Relaxed structures: La2Pt3AuSi4

In La2Pt3AuSi4, one Si atom in 12 (site 1 of 2) was replaced by Al or Ge. All runs used one cell of 30 atoms, in which the atoms and the lattice relaxed.

La2Pt3AuSi4 (C2), relaxed in PBEsol:
{"group": "C2", "cell": {"a": 6.104, "b": 9.969, "c": 6.103, "beta": 90.28}, "sites": [["Au", "2a", 0, 0.3662, 0], ["La", "2a", 0, 0.0007, 0], ["La", "2b", 0, 0.4972, 0.5], ["Pt", "2a", 0, 0.6415, 0], ["Pt", "2b", 0, 0.138, 0.5], ["Pt", "2b", 0, 0.8659, 0.5], ["Si", "4c", 0.2436, 0.7467, 0.7421], ["Si", "4c", 0.2436, 0.7486, 0.2581]]}

Al substituting for Si (site 1 of 2) in La2Pt3AuSi4 (C2), 1 in 12, relaxed in PBEsol:
30
Lattice="-6.1184 3.0686 5.011 -6.1167 3.0666 -5.0076 -6.0911 -6.0822 -0.0002" pbc="T T T"
Si -10.624 -1.502 -2.537
Si -7.677 -1.468 -2.491
Si -13.787 -1.443 -2.507
Si -10.633 1.5 -2.513
Si -7.638 1.492 -2.534
Al -4.552 1.509 -2.532
Pt -15.279 0.052 -1.359
Au -12.223 3.083 -1.37
Au -12.221 -2.996 -1.295
Au -6.099 -3.029 -1.341
Pt -9.159 0.019 -1.341
Pt -3.04 -0.013 -1.289
La -9.165 3.061 -0.056
La -9.138 -3.01 0.006
La -12.205 0.032 0.005
La -6.12 0.001 0.046
Pt -15.23 0.077 1.329
Pt -12.223 -2.999 1.437
Pt -6.087 -3.048 1.427
Pt -9.178 0.04 1.389
Pt -3.04 0 1.408
Pt -12.26 3.042 1.358
Si -13.843 -1.522 2.477
Si -10.646 -1.519 2.494
Si -7.682 -1.542 2.461
Si -10.649 1.646 2.472
Si -7.7 1.592 2.49
Si -4.538 1.583 2.459
La -12.224 -2.995 4.991
La -9.171 0.032 4.984

Ge substituting for Si (site 1 of 2) in La2Pt3AuSi4 (C2), 1 in 12, relaxed in PBEsol:
30
Lattice="-6.1298 3.0746 4.9829 -6.1281 3.0744 -4.9806 -6.1085 -6.1082 0.001" pbc="T T T"
La -6.126 3.073 -4.971
Si -10.655 -1.461 -2.525
Si -7.7 -1.476 -2.472
Si -13.841 -1.442 -2.52
Si -10.662 1.512 -2.505
Si -7.71 1.504 -2.524
Ge -4.566 1.519 -2.489
Au -6.11 -3.053 -1.327
Au -12.292 -2.978 -1.317
Pt -15.309 0.039 -1.339
Pt -9.187 0.026 -1.33
Pt -3.016 -0.037 -1.336
Au -12.246 3.084 -1.34
La -9.181 -3.041 -0.032
La -12.243 0.033 0.009
La -6.117 0.012 0.005
La -9.197 3.083 -0.021
Pt -12.229 -3.037 1.417
Pt -6.115 -3.045 1.416
Pt -9.182 0.014 1.376
Pt -3.064 0.006 1.375
Pt -15.259 0.071 1.367
Pt -12.292 3.04 1.404
Si -7.699 -1.555 2.455
Si -13.81 -1.541 2.46
Si -10.664 -1.542 2.479
Si -10.666 1.583 2.459
Si -7.689 1.569 2.461
Si -4.543 1.579 2.459
La -9.18 0.018 4.955
